Relaxed structures: Mn3Fe2Co

In Mn3Fe2Co, every Mn atom was replaced by Ti, Ni or Pd. Each began in the structure of Mn3Fe2Co, and the atoms and the lattice relaxed within its symmetry.

Ti3Fe2Co (Cm), held on the lattice of Mn3Fe2Co, spin-polarized, relaxed in PBEsol (VASP):
{"group": "Cm", "cell": {"a": 8.821, "b": 2.756, "c": 5.56, "beta": 108.34}, "sites": [["Co", "2a", 0.1681, 0.5, 0.8327], ["Fe", "2a", 0.1652, 0.5, 0.3352], ["Fe", "2a", 0.4951, 0.5, 0.4986], ["Ti", "2a", 0.014, 0, 0.0031], ["Ti", "2a", 0.3217, 0, 0.6554], ["Ti", "2a", 0.3359, 0, 0.175]]}
